Relaxed structures: CuGePSe

One point defect at a time was put into CuGePSe: Se-on-Cu antisite; Ge vacancy; P-on-Se antisite. The perfect cell has 28 atoms. Its lattice was held, and the atoms relaxed.

A neutral Se-on-Cu antisite in CuGePSe (R3m), 28-atom cell, relaxed in r2SCAN:
{"group": "R3", "cell": {"a": 10.177, "c": 19.052}, "sites": [["Cu", "9b", 0.064, 0.2418, 0.3783], ["Cu", "9b", 0.1425, 0.7202, 0.709], ["Ge", "3a", 0, 0, 0.2082], ["Ge", "9b", 0.0487, 0.2514, 0.8885], ["Ge", "9b", 0.1409, 0.7173, 0.2074], ["P", "3a", 0, 0, 0.8704], ["P", "9b", 0.0525, 0.2408, 0.4938], ["P", "9b", 0.1463, 0.7207, 0.8252], ["Se", "3a", 0, 0, 0.3342], ["Se", "3a", 0, 0, 0.7589], ["Se", "9b", 0.0542, 0.2495, 0.0118], ["Se", "9b", 0.1465, 0.7107, 0.3284]]}

A neutral Se-on-Cu antisite in CuGePSe (R3m), 28-atom cell, relaxed in PBEsol:
{"group": "R3", "cell": {"a": 10.147, "c": 18.93}, "sites": [["Cu", "9b", 0.0545, 0.8097, 0.9596], ["Cu", "9b", 0.1564, 0.4244, 0.29], ["Ge", "3a", 0, 0, 0.7926], ["Ge", "9b", 0.051, 0.8077, 0.4589], ["Ge", "9b", 0.1289, 0.4134, 0.7788], ["P", "3a", 0, 0, 0.1243], ["P", "9b", 0.0537, 0.8125, 0.8428], ["P", "9b", 0.1457, 0.4268, 0.1739], ["Se", "3a", 0, 0, 0.2392], ["Se", "3a", 0, 0, 0.6648], ["Se", "9b", 0.0427, 0.8174, 0.3357], ["Se", "9b", 0.1384, 0.4162, 0.6536]]}

A neutral Ge vacancy in CuGePSe (R3m), 28-atom cell, relaxed in r2SCAN:
{"group": "R3", "cell": {"a": 10.177, "c": 19.052}, "sites": [["Cu", "3a", 0, 0, 0.1436], ["Cu", "9b", 0.0435, 0.2275, 0.809], ["Cu", "9b", 0.141, 0.7142, 0.1471], ["Ge", "9b", 0.0557, 0.2428, 0.3071], ["Ge", "9b", 0.1322, 0.7085, 0.6402], ["P", "3a", 0, 0, 0.2611], ["P", "9b", 0.0411, 0.2354, 0.9273], ["P", "9b", 0.1487, 0.7126, 0.2651], ["Se", "3a", 0, 0, 0.7585], ["Se", "9b", 0.0467, 0.2372, 0.4341], ["Se", "9b", 0.143, 0.7157, 0.7675]]}

A neutral Ge vacancy in CuGePSe (R3m), 28-atom cell, relaxed in PBEsol:
{"group": "R3", "cell": {"a": 10.147, "c": 18.93}, "sites": [["Cu", "3a", 0, 0, 0.8572], ["Cu", "9b", 0.0472, 0.8081, 0.5196], ["Cu", "9b", 0.1521, 0.4425, 0.8586], ["Ge", "9b", 0.0428, 0.7989, 0.0261], ["Ge", "9b", 0.1455, 0.4232, 0.3597], ["P", "3a", 0, 0, 0.7395], ["P", "9b", 0.0448, 0.8198, 0.4011], ["P", "9b", 0.1403, 0.4318, 0.7402], ["Se", "3a", 0, 0, 0.247], ["Se", "9b", 0.0497, 0.8093, 0.8973], ["Se", "9b", 0.1422, 0.4288, 0.231]]}

A neutral P-on-Se antisite in CuGePSe (R3m), 28-atom cell, relaxed in r2SCAN:
{"group": "R3", "cell": {"a": 10.177, "c": 19.052}, "sites": [["Cu", "3a", 0, 0, 0.1437], ["Cu", "9b", 0.0452, 0.2261, 0.8074], ["Cu", "9b", 0.1433, 0.7154, 0.1443], ["Ge", "3a", 0, 0, 0.6522], ["Ge", "9b", 0.0485, 0.2391, 0.3099], ["Ge", "9b", 0.1419, 0.7137, 0.6424], ["P", "3a", 0, 0, 0.2599], ["P", "3a", 0, 0, 0.771], ["P", "9b", 0.0471, 0.2379, 0.9248], ["P", "9b", 0.1452, 0.7141, 0.2606], ["Se", "9b", 0.0485, 0.2394, 0.4344], ["Se", "9b", 0.1434, 0.7159, 0.767]]}

A neutral P-on-Se antisite in CuGePSe (R3m), 28-atom cell, relaxed in PBEsol:
{"group": "R3", "cell": {"a": 10.147, "c": 18.93}, "sites": [["Cu", "3a", 0, 0, 0.8573], ["Cu", "9b", 0.0494, 0.8102, 0.5235], ["Cu", "9b", 0.1516, 0.4396, 0.86], ["Ge", "3a", 0, 0, 0.3478], ["Ge", "9b", 0.0472, 0.8085, 0.0243], ["Ge", "9b", 0.1427, 0.4274, 0.3568], ["P", "3a", 0, 0, 0.2276], ["P", "3a", 0, 0, 0.7406], ["P", "9b", 0.0473, 0.8123, 0.4067], ["P", "9b", 0.1426, 0.4288, 0.7424], ["Se", "9b", 0.0494, 0.8101, 0.8981], ["Se", "9b", 0.1427, 0.4269, 0.2307]]}
